Relaxed structures: WTe2

The crystal structure of WTe2 was changed from Pmn21 to octahedral (1T), trigonal prismatic (2H) or pyrite. The composition was held, and the atoms and the lattice relaxed within each structure's symmetry.

WTe2 (Pmn21), relaxed in rVV10:
{"group": "Pmn2_1", "cell": {"a": 3.566, "b": 6.371, "c": 14.284}, "sites": [["Te", "2a", 0, 0.1994, 0.4043], ["Te", "2a", 0, 0.3063, 0.8593], ["Te", "2a", 0, 0.651, 0.1107], ["Te", "2a", 0, 0.853, 0.6558], ["W", "2a", 0, 0.0492, 0.0154], ["W", "2a", 0, 0.5975, 0.4997]]}

WTe2 (Pmn21), relaxed in r2SCAN+rVV10+SOC:
{"group": "Pmn2_1", "cell": {"a": 3.515, "b": 6.277, "c": 14.278}, "sites": [["Te", "2a", 0, 0.1989, 0.4062], ["Te", "2a", 0, 0.3076, 0.8622], ["Te", "2a", 0, 0.6523, 0.1089], ["Te", "2a", 0, 0.8529, 0.6529], ["W", "2a", 0, 0.0492, 0.015], ["W", "2a", 0, 0.5956, 0.5002]]}

WTe2 (P-3m1), unstable to distortion according to a learned potential, relaxed in rVV10:
{"group": "P-3m1", "cell": {"a": 3.591, "c": 7.194}, "sites": [["Te", "2d", "1/3", "2/3", 0.2575], ["W", "1a", 0, 0, 0]]}

WTe2 (Pa-3), unstable to distortion according to a learned potential, relaxed in rVV10:
{"group": "Pa-3", "cell": {"a": 6.77}, "sites": [["Te", "8c", 0.1391, 0.6391, 0.8609], ["W", "4a", 0, 0, 0]]}

WTe2 (Pa-3), unstable to distortion according to a learned potential, relaxed in r2SCAN+rVV10+SOC:
{"group": "Pa-3", "cell": {"a": 6.651}, "sites": [["Te", "8c", 0.1373, 0.6373, 0.8627], ["W", "4a", 0, 0, 0]]}
